Orthorhombic NiCu7 from first principles

The starting structure is that of Cu (Fm-3m), with 1/8 of the Cu replaced by Ni in one ordered arrangement.

Method
We optimised the atoms and lattice with plane-wave PBE in GPAW, keeping the symmetry. For comparison we relaxed it with the machine-learned potential MACE-MPA-0.

Computing times, on virtual CPUs of a shared server
Method | k-points | One run
PBE (GPAW) | 8×8×7 | 2 min on 6 CPUs
TPSS (VASP) | 8×8×7 | not given
MACE-MPA-0 | n/a | under 1 s on 1 CPU
One run is the wall time to compute the 8-atom cell from scratch, at fixed geometry with those k-points, plus any analysis of its bands, orbitals and charges, which differs between methods.

The density of states is a broadened average over interpolated bands, and can be 20% or more from the value at the Fermi level itself. The properties listed below are for a state with no moment on Ni.

Structure
The crystal is orthorhombic (Cmmm). Its primitive cell in POSCAR format:
NiCu7
1.0
2.5694 -3.5981 0
2.5694 3.5981 0
0 0 5.1386
Ni Cu
1 7
Direct
0.5 0.5 0.5
0.5 0 0.2522
0 0.5 0.2522
0 0 0.5
0.5 0 0.7478
0 0.5 0.7478
0.5 0.5 0
0 0 0

Properties
Property | Method and value
Formation energy (eV/atom) | PBE gives 0.006, MACE-MPA-0 gives 0.003
Volume per atom (Å³) | PBE gives 11.88, MACE-MPA-0 gives 11.86
Bulk modulus (GPa) | MACE-MPA-0 gives 136
Density of states at E_F (states/eV per atom) | PBE gives 0.38

It has no band gap in PBE, and the states at the Fermi level are mainly Cu d and Ni d. The tight-binding model GFN1-xTB disagrees on the volume per atom, giving 13.63 Å³.

Stability
At 0 K, MACE-MPA-0 finds no imaginary vibration in a supercell of 64 atoms.